Relaxed structures: CaCO3

In CaCO3, every Ca atom was replaced by Mg, Sr or Ba. Each began in the structure of CaCO3, and the atoms and the lattice relaxed within its symmetry.

BaCO3 (Pnma), relaxed in PBE (VASP):
{"group": "Pnma", "cell": {"a": 7.678, "b": 9.517, "c": 4.77}, "sites": [["Ba", "4a", 0, 0, 0], ["C", "4c", 0.1301, 0.25, 0.469], ["O", "4c", 0.0235, 0.25, 0.2587], ["O", "8d", 0.1823, 0.1303, 0.574]]}

SrCO3 (Pnma), held on the lattice of CaCO3, relaxed in PBE (VASP):
{"group": "Pnma", "cell": {"a": 6.668, "b": 8.522, "c": 4.543}, "sites": [["C", "4c", 0.1058, 0.25, 0.4784], ["O", "4c", 0.0238, 0.75, 0.7312], ["O", "8d", 0.1701, 0.1181, 0.5829], ["Sr", "4a", 0, 0, 0]]}
